Relaxed structures: Fe2InO4

Biaxial strain was applied to Fe2InO4 in the (0001) plane. Positive strain is tensile. Indices refer to the conventional cell of the ordered crystal (R-3m). The atoms and the rest of the lattice relaxed, so that the only stress is the imposed one.

Fe2InO4 (R-3m), spin-polarized, unstable to distortion according to a learned potential, relaxed in PBEsol (VASP):
{"group": "R-3m", "cell": {"a": 3.368, "c": 25.289}, "sites": [["Fe", "6c", 0, 0, 0.2135], ["In", "3a", 0, 0, 0], ["O", "6c", 0, 0, 0.127], ["O", "6c", 0, 0, 0.292]]}

Fe2InO4 (R-3m), -3% biaxial strain in the (0001) plane, spin-polarized, relaxed in PBEsol (VASP):
{"group": "R-3m", "cell": {"a": 3.267, "c": 26.123}, "sites": [["Fe", "6c", 0, 0, 0.2149], ["In", "3a", 0, 0, 0], ["O", "6c", 0, 0, 0.1273], ["O", "6c", 0, 0, 0.2913]]}

Fe2InO4 (R-3m), -1.5% biaxial strain in the (0001) plane, spin-polarized, relaxed in PBEsol (VASP):
{"group": "R-3m", "cell": {"a": 3.317, "c": 25.691}, "sites": [["Fe", "6c", 0, 0, 0.2141], ["In", "3a", 0, 0, 0], ["O", "6c", 0, 0, 0.1272], ["O", "6c", 0, 0, 0.2916]]}

Fe2InO4 (R-3m), +1.5% biaxial strain in the (0001) plane, spin-polarized, relaxed in PBEsol (VASP):
{"group": "R-3m", "cell": {"a": 3.418, "c": 24.902}, "sites": [["Fe", "6c", 0, 0, 0.213], ["In", "3a", 0, 0, 0], ["O", "6c", 0, 0, 0.1268], ["O", "6c", 0, 0, 0.2924]]}

Fe2InO4 (R-3m), +3% biaxial strain in the (0001) plane, spin-polarized, relaxed in PBEsol (VASP):
{"group": "R-3m", "cell": {"a": 3.469, "c": 24.524}, "sites": [["Fe", "6c", 0, 0, 0.2127], ["In", "3a", 0, 0, 0], ["O", "6c", 0, 0, 0.1266], ["O", "6c", 0, 0, 0.2929]]}

Fe2InO4 (R-3m), +3% biaxial strain in the (0001) plane, other dimensions held, spin-polarized, relaxed in PBEsol (VASP):
{"group": "R-3m", "cell": {"a": 3.469, "c": 25.288}, "sites": [["Fe", "6c", 0, 0, 0.2131], ["In", "3a", 0, 0, 0], ["O", "6c", 0, 0, 0.1275], ["O", "6c", 0, 0, 0.2924]]}
